Relaxed structures from a DFT study of interstitial Pt in ZnInGaO4 (R3m)

They can include metastable forms and reference structures, such as a clean host or a free molecule. Learned potentials proposed many of the starting structures, and made any amorphous part.

A periodic cell (Ga9In9O36PtZn9, charge +3, net moment 1 μB), relaxed in DD-RSH-CAM:
64
Lattice="-4.966 -8.6013 0 4.966 -8.6013 0 -1.6553 -4.7785 8.5883" pbc="T T T"
Zn -3.306 -11.467 0.009
Zn -4.794 -8.538 0.085
Zn -1.62 -3.044 0.083
Pt 1.21 -8.338 0.273
O -1.673 -6.676 0.534
O 0.045 -15.253 0.571
O 1.647 -12.477 0.571
O -1.666 -12.415 0.59
O -0.085 -9.702 0.555
O 3.565 -9.701 0.604
O -3.276 -9.581 0.601
O 1.744 -6.537 0.556
O 0.042 -3.835 0.602
O 1.52 -8.519 2.262
Ga -1.58 -6.729 2.434
O 0.01 -17.167 2.529
Ga -0.038 -15.279 2.495
O -1.657 -14.308 2.518
Ga 1.629 -12.39 2.494
O -0.022 -11.473 2.516
O 3.289 -11.488 2.53
Ga 3.352 -9.577 2.509
O -1.651 -8.623 2.451
O 0.025 -5.721 2.451
O 1.687 -14.349 2.637
Ga -1.674 -12.409 2.554
O -3.324 -11.457 2.599
Ga -3.313 -9.552 2.56
Ga -0.087 -9.612 2.641
Ga 1.664 -6.581 2.641
Ga -0.002 -3.817 2.561
O 3.221 -9.5 4.401
O -1.499 -6.776 4.388
O -3.328 -15.298 4.506
O -0.079 -15.24 4.47
O -5.035 -12.455 4.508
O -1.655 -12.42 4.524
O 1.575 -12.372 4.469
O -3.315 -9.475 4.508
O 0 -9.533 4.506
In 1.759 -14.389 4.856
In -0.045 -17.167 5.497
In -3.348 -11.441 5.511
In 3.261 -11.439 5.496
In -1.719 -14.309 5.577
In -0.051 -11.42 5.578
In -1.667 -8.576 5.596
In 1.629 -8.582 5.586
In -0.024 -5.73 5.596
O -5.022 -10.476 6.525
O -1.663 -16.235 6.576
O -3.376 -13.35 6.594
O -1.709 -10.463 6.595
O 1.646 -10.505 6.576
O -0.029 -7.624 6.614
O -3.37 -7.447 6.585
O -1.856 -4.821 6.582
O -0.233 -13.241 6.846
Zn 1.416 -14.196 7.368
Zn -3.204 -19.036 8.53
Zn -1.667 -16.371 8.532
Zn -4.951 -10.518 8.485
Zn -3.374 -13.373 8.56
Zn -1.689 -10.456 8.561

A periodic cell (Ga9In9O36PtZn9, charge +2), relaxed in DD-RSH-CAM:
64
Lattice="-4.966 -8.6013 0 4.966 -8.6013 0 -1.6553 -4.7785 8.5883" pbc="T T T"
Zn -0.002 -11.463 0.039
Zn 1.599 -14.313 0.057
Zn 3.267 -11.425 0.058
O -3.207 -9.613 0.116
Zn -3.308 -11.657 0.257
Zn -1.487 -8.502 0.257
O 1.621 -6.666 0.518
O -0.045 -15.331 0.596
O 1.637 -12.41 0.607
O 3.326 -9.493 0.596
O -1.638 -6.595 0.645
O -0.07 -3.88 0.645
O -1.59 -12.522 0.684
O 0.121 -9.559 0.684
O -3.293 -11.383 2.413
O -1.717 -8.652 2.414
Ga 1.64 -6.676 2.367
O 0.107 -17.259 2.456
Ga -0.023 -15.331 2.546
O 1.592 -14.329 2.502
Ga 1.631 -12.405 2.541
O 3.277 -11.41 2.501
Ga 3.338 -9.511 2.546
Ga -1.768 -6.715 2.506
Ga -0.03 -3.706 2.506
Ga -1.632 -12.447 2.599
O -0.011 -11.458 2.601
Ga 0.035 -9.559 2.599
O -1.728 -14.402 2.676
O 1.68 -8.498 2.677
O 0.008 -5.735 2.735
Ga -3.291 -9.564 2.809
O -4.923 -12.198 4.414
O -1.826 -6.833 4.414
O -1.601 -18.128 4.49
O 0.004 -15.346 4.491
O -1.705 -12.417 4.499
O 1.669 -12.427 4.461
O -0.027 -9.511 4.499
O -3.293 -9.563 4.636
In -0.343 -5.53 4.901
O -3.431 -15.219 4.977
In -1.562 -14.322 5.548
In -0.006 -11.461 5.499
In 1.696 -8.683 5.547
In 1.596 -14.339 5.564
In 3.289 -11.408 5.563
In 0.015 -17.207 5.668
In -3.296 -11.458 5.684
In -1.654 -8.612 5.684
O -1.706 -4.745 6.458
O -1.602 -16.272 6.646
O 0.023 -13.35 6.58
O -1.623 -10.526 6.609
O 1.646 -10.54 6.58
O -4.983 -10.535 6.665
O -3.296 -7.612 6.664
O -2.988 -13.187 6.844
O -0.001 -8.013 6.843
Pt -4.08 -14.84 6.917
Zn 0.03 -13.38 8.537
Zn -1.679 -10.495 8.53
Zn 1.674 -10.533 8.537
Zn -1.631 -4.789 8.49

A periodic cell (Ga9In9O36PtZn9, charge +3, net moment 1 μB), relaxed in HSE06:
64
Lattice="-4.966 -8.6013 0 4.966 -8.6013 0 -1.6553 -4.7785 8.5883" pbc="T T T"
Zn -0.001 -11.473 0.007
Zn -1.477 -8.54 0.063
Zn 1.685 -3.057 0.064
Pt 4.507 -8.342 0.266
O 0.099 -15.141 0.545
O 3.225 -9.727 0.545
O 1.632 -6.682 0.524
O -1.616 -12.443 0.589
O 1.638 -12.419 0.584
O -3.037 -9.719 0.603
O 0.033 -9.59 0.59
O -1.611 -6.659 0.559
O -0.01 -3.884 0.559
O -0.135 -17.127 2.26
O -1.631 -14.329 2.442
O 1.659 -8.63 2.442
Ga 1.727 -6.735 2.433
O 1.655 -14.313 2.515
O -3.338 -11.495 2.537
O 3.288 -11.485 2.517
Ga -3.28 -9.578 2.504
O -1.649 -8.57 2.539
Ga -1.693 -6.683 2.492
Ga -0.028 -3.8 2.492
Ga 0.01 -15.189 2.642
Ga -1.663 -12.423 2.557
Ga 1.631 -12.414 2.554
O -0.02 -11.46 2.601
Ga -0.007 -9.556 2.557
Ga 3.225 -9.622 2.641
O 0.03 -5.756 2.638
O -3.154 -15.386 4.392
O -3.412 -9.504 4.402
O -1.659 -18.138 4.509
O -0.024 -15.305 4.51
O -1.728 -12.465 4.509
O -5.055 -12.377 4.474
O 1.647 -12.424 4.522
O -0.005 -9.48 4.509
O -1.747 -6.644 4.472
In 0.095 -5.795 4.876
In -3.366 -11.445 5.498
In -0.043 -11.447 5.513
In -1.707 -8.572 5.497
In -0.033 -17.189 5.598
In -1.686 -14.335 5.611
In 1.585 -14.315 5.58
In 3.254 -11.424 5.58
In 1.636 -8.583 5.611
O -1.718 -10.48 6.529
O -1.691 -16.23 6.628
O -3.513 -13.422 6.592
O -0.069 -13.353 6.606
O -4.982 -10.513 6.587
O 1.594 -10.473 6.606
O -3.322 -7.638 6.586
O -0.067 -7.452 6.589
O 3.064 -13.242 6.84
Zn -5.225 -14.187 7.386
Zn -1.638 -10.527 8.475
Zn -4.853 -10.437 8.527
Zn -3.324 -7.791 8.525
Zn -0.062 -13.38 8.559
Zn 1.62 -10.467 8.559

A periodic cell (Ga9In9O36PtZn9, charge +3, atomic moments summing to 0.9 μB), relaxed in r2SCAN:
64
Lattice="-4.966 -8.6013 0 4.966 -8.6013 0 -1.6553 -4.7785 8.5883" pbc="T T T"
Zn 3.106 -11.39 0.07
Zn -0.017 -5.942 0.092
Pt -2.85 -11.233 0.21
O 3.298 -9.531 0.54
O -3.407 -9.383 0.512
O 0.001 -15.268 0.58
O -1.538 -12.603 0.564
O 1.594 -12.445 0.585
O -0.016 -9.525 0.565
O -1.709 -6.753 0.564
O 1.693 -6.703 0.576
O -0.337 -4.012 0.606
O -3.193 -11.419 2.216
O -0.041 -17.154 2.48
O 1.672 -14.322 2.532
O -0.002 -11.457 2.492
O 3.302 -11.431 2.531
Ga 0.047 -9.559 2.489
Ga -3.405 -9.485 2.499
Ga 3.307 -9.533 2.543
O 1.671 -8.588 2.513
Ga -1.646 -6.637 2.489
O 0.038 -5.757 2.505
Ga -0.034 -3.84 2.498
Ga 0.024 -15.267 2.559
O -1.626 -14.333 2.605
Ga 1.661 -12.415 2.554
O -1.689 -8.609 2.616
Ga 1.692 -6.692 2.564
Ga -1.574 -12.463 2.655
O -4.858 -12.362 4.402
O -3.441 -9.668 4.393
O -1.605 -18.122 4.485
O -3.286 -15.288 4.511
O 0.081 -15.308 4.526
O 1.663 -12.401 4.483
O -1.658 -12.334 4.537
O 0.084 -9.538 4.457
O -1.584 -6.622 4.455
In -1.728 -8.642 4.903
In -1.607 -14.322 5.546
In 3.353 -11.436 5.471
In 1.737 -8.586 5.54
In 0.059 -5.66 5.494
In 0.017 -17.194 5.606
In 1.7 -14.304 5.554
In 0.046 -11.434 5.586
In -3.295 -11.439 5.656
O -1.602 -16.211 6.633
O -3.269 -13.352 6.596
O 0.027 -13.353 6.611
O -4.95 -10.501 6.627
O 1.692 -10.481 6.589
O -1.598 -10.322 6.625
O -3.114 -7.695 6.592
O -1.598 -4.738 6.558
O 0.218 -7.506 6.775
Zn -1.403 -8.448 7.425
Zn -3.278 -13.368 8.521
Zn 3.178 -13.273 8.493
Zn 1.669 -10.64 8.512
Zn -0.023 -19.105 8.584
Zn -1.613 -16.213 8.575
Zn -0.009 -13.373 8.565
